Relaxed structures: W2S3Te

In a sheet of W2S3Te, every W atom was replaced by Nb, Mo or Sn. Each began in the structure of W2S3Te, and the atoms and the in-plane lattice relaxed within its symmetry.

A sheet of W2S3Te, relaxed in PBE (GPAW):
6
Lattice="3.2752 0 0 0 5.6322 0 0 0 16.5201" pbc="T T F"
S 1.638 0.935 6.498
S 0 3.737 6.564
W 0 1.83 8.067
W 1.638 4.712 8.062
S 1.638 0.925 9.605
Te 0 3.738 10.013

A sheet of W2S3Te, relaxed in RPBE (VASP):
6
Lattice="3.2959 0 0 0 5.6681 0 0 0 16.5201" pbc="T T F"
S 1.648 0.94 6.498
S 0 3.761 6.568
W 0 1.84 8.066
W 1.648 4.744 8.062
S 1.648 0.931 9.601
Te 0 3.761 10.015

A sheet of Nb2S3Te, relaxed in PBE (GPAW):
6
Lattice="3.3544 0 0 0 5.969 0 0 0 16.5592" pbc="T T F"
S 1.677 0.997 6.479
S 0 3.951 6.633
Nb 1.677 5.068 8.032
Nb 0 1.894 8.076
S 1.677 0.98 9.63
Te 0 3.937 10.076

A sheet of Nb2S3Te, relaxed in RPBE (VASP):
6
Lattice="3.451 0 0 0 6.0112 0 0 0 16.5592" pbc="T T F"
S 1.726 1.018 6.484
S 0 3.975 6.641
Nb 1.726 5.087 8.034
Nb 0 1.898 8.081
S 1.726 0.986 9.639
Te 0 3.98 10.046

A sheet of Mo2S3Te, relaxed in PBE (GPAW):
6
Lattice="3.2725 0 0 0 5.6304 0 0 0 16.5166" pbc="T T F"
S 1.636 0.933 6.506
S 0 3.736 6.572
Mo 0 1.829 8.067
Mo 1.636 4.712 8.061
S 1.636 0.924 9.599
Te 0 3.736 10.002

A sheet of Mo2S3Te, relaxed in RPBE (VASP):
6
Lattice="3.2984 0 0 0 5.6753 0 0 0 16.5166" pbc="T T F"
S 1.649 0.94 6.504
S 0 3.767 6.576
Mo 0 1.842 8.065
Mo 1.649 4.752 8.061
S 1.649 0.932 9.593
Te 0 3.765 10.009

A sheet of Sn2S3Te, relaxed in PBE (GPAW) (doubtful: the cells may differ in a second way, such as a distortion that only some of them made, so their differences needn't come from the stated change):
6
Lattice="3.788 0 0 0 6.5855 0 0 0 16.5733" pbc="T T F"
S 0 5.853 6.62
S 1.894 2.543 6.658
Sn 0 1.425 8.111
Sn 1.894 4.776 8.066
S 1.894 0.324 9.53
Te 0 3.643 9.98

A sheet of Sn2S3Te, relaxed in RPBE (VASP) (doubtful: the cells may differ in a second way, such as a distortion that only some of them made, so their differences needn't come from the stated change):
6
Lattice="3.8384 0 0 0 6.6484 0 0 0 16.5733" pbc="T T F"
S 0 5.904 6.622
S 1.919 2.573 6.655
Sn 0 1.436 8.104
Sn 1.919 4.821 8.075
S 1.919 0.331 9.527
Te 0 3.675 9.983

A sheet of Sn2S3Te, held on the lattice of W2S3Te, relaxed in PBE (GPAW) (doubtful: the cells may differ in a second way, such as a distortion that only some of them made, so their differences needn't come from the stated change):
6
Lattice="3.2749 0 0 0 5.6328 0 0 0 16.5201" pbc="T T F"
S 1.637 1.708 5.065
Sn 0 1.998 6.775
S 0 4.504 7.348
S 1.637 1.593 9.066
Sn 1.637 4.454 9.373
Te 0 1.622 11.182

A sheet of Sn2S3Te, held on the lattice of W2S3Te, relaxed in RPBE (VASP) (doubtful: the cells may differ in a second way, such as a distortion that only some of them made, so their differences needn't come from the stated change):
6
Lattice="3.2957 0 0 0 5.6687 0 0 0 16.5201" pbc="T T F"
S 1.648 1.741 5.02
Sn 0 2.003 6.744
S 0 4.528 7.341
S 1.648 1.604 9.107
Sn 1.648 4.477 9.371
Te 0 1.627 11.227
